Crystal record: MoIn2SbO8 (Cmmm)

The starting structure is a calculated one from the Alexandria database (agm004904051).

Method
The geometry is from r2SCAN (our DFT code, 500 eV cutoff) under symmetry constraints. Single-point runs followed with the hybrid HSE06 (our DFT code). Values from PBEsol (our DFT code) follow a separate relaxation.

Computing times, on virtual CPUs of a shared AMD EPYC server
Method | k-points | One run
r2SCAN (our DFT code) | 6×6×4 | 64 s on 1 CPU
r2SCAN (VASP) | 6×6×4 | not given
PBEsol (our DFT code) | 6×6×4 | 44 s on 1 CPU
r2SCAN+D3(BJ)-ATM (our DFT code) | 6×6×4 | 40 s on 1 CPU
HSE06 (our DFT code) | 3×3×3 | 68 s on 1 CPU
HISS (our DFT code) | 3×3×3 | 77 s on 1 CPU
HSE06 (VASP) | 3×3×3 | not given
One run is the wall time to compute the 12-atom cell from scratch, at fixed geometry with those k-points, plus any analysis of its bands, orbitals and charges, which differs between methods.

Spin-orbit coupling is left out of the properties listed below, though the crystal holds Sb. Bulk MoIn2SbO8 was computed with parallel spins. At its relaxed geometry under PBEsol, the lower of two antiparallel starts ends about 45 meV per magnetic atom lower, so the moment, gap and stability given are not the ground state's. That test may not hold for r2SCAN, which finds much larger moments.

Structure
The crystal is orthorhombic (Cmmm). Its primitive cell in fractional coordinates:
a, b, c = 4.777, 4.777, 6.402 Å; α, β, γ = 90°, 90°, 91.68°
O 0.2157 0.2157 0
O 0.7843 0.7843 0
O 0.2074 0.2074 0.5
O 0.7926 0.7926 0.5
O 0.6821 0.3179 0.2489
O 0.3179 0.6821 0.7511
O 0.3179 0.6821 0.2489
O 0.6821 0.3179 0.7511
Mo 0.5 0.5 0
In 0 0 0.2501
In 0 0 0.7499
Sb 0.5 0.5 0.5

Stability
At 0 K, PBEsol finds no imaginary vibration at the zone centre.

Properties
Method | Band gap (eV) | Formation energy (eV/atom) | Spin moment per atom (μB) | Volume per atom (Å³)
r2SCAN | 0.92 | −1.840 | 0.08 | 12.17
HSE06 | 2.15 | n/a | 0.08 | n/a
PBEsol | 0.00 | −1.671 | 0.07 | 12.22

In r2SCAN the valence edge is mainly Mo d; the conduction edge is mainly Mo d. The hybrid HISS in our DFT code disagrees on the band gap, giving 3.29 eV. PBEsol+DMFT in the program w2dynamics has no result, as its self-consistent loop didn't settle.